Crystal record: Pd2AuBi4 (R-3m)

The starting structure is a calculated one from the Alexandria database (agm006035873).

Method
r2SCAN: meta-GGA DFT (our DFT code), gave the structure
PBEsol: plane-wave DFT (our DFT code), relaxed for itself
MACE-MPA-0: machine-learned potential, relaxed for itself
HISS: hybrid DFT (our DFT code), at the r2SCAN geometry

Computing times, on virtual CPUs of a shared AMD EPYC server
Method | k-points | One run
r2SCAN (our DFT code) | 8×8×8 | 81 s on 1 CPU
r2SCAN (GPAW) | 8×8×8 | not given
PBEsol (our DFT code) | 8×8×8 | 39 s on 1 CPU
mBEEF (VASP) | 8×8×8 | not given
r2SCAN+SOC (our DFT code) | 8×8×8 | 2 min on 2 CPUs
HSE06 (our DFT code) | 8×8×8 | 40 s on 16 CPUs
HISS (our DFT code) | 8×8×8 | 44 s on 16 CPUs
MACE-MPA-0 | n/a | under 1 s on 1 CPU
One run is the wall time to compute the 7-atom cell from scratch, at fixed geometry with those k-points, plus any analysis of its bands, orbitals and charges, which differs between methods.

HISS tends to make a metal's bands too wide and its moments too large, so a GGA is often nearer to measurement. HISS is a doubly range-separated hybrid on PBE, with exact exchange only at middle range. The density of states is a broadened average over interpolated bands, and can be 20% or more from the value at the Fermi level itself.

Properties
Property | r2SCAN | PBEsol | MACE-MPA-0 | HISS
Formation energy (eV/atom) | −0.180 | −0.224 | −0.237 | n/a
Volume per atom (Å³) | 25.08 | 24.43 | 25.76 | n/a
Bulk modulus (GPa) | n/a | 90 | 61 | n/a
Density of states at E_F (states/eV per atom) | 0.40 | 0.42 | n/a | 0.32
Highest phonon at Γ (cm⁻¹) | n/a | 152 | 126 | n/a

It has no band gap in r2SCAN. It has none in HSE06 or HISS either.

Stability
At 0 K, PBEsol finds no imaginary vibration at the zone centre.

Structure
data_Pd2AuBi4
_symmetry_space_group_name_H-M 'R-3m'
_symmetry_Int_Tables_number 166
_cell_length_a 4.592
_cell_length_b 4.592
_cell_length_c 28.835
_cell_angle_alpha 90
_cell_angle_beta 90
_cell_angle_gamma 120
loop_
_atom_site_label
_atom_site_fract_x
_atom_site_fract_y
_atom_site_fract_z
Pd1 0 0 0.0967
Au1 0 0 0
Bi1 0 0 0.2027
Bi2 0 0 0.3841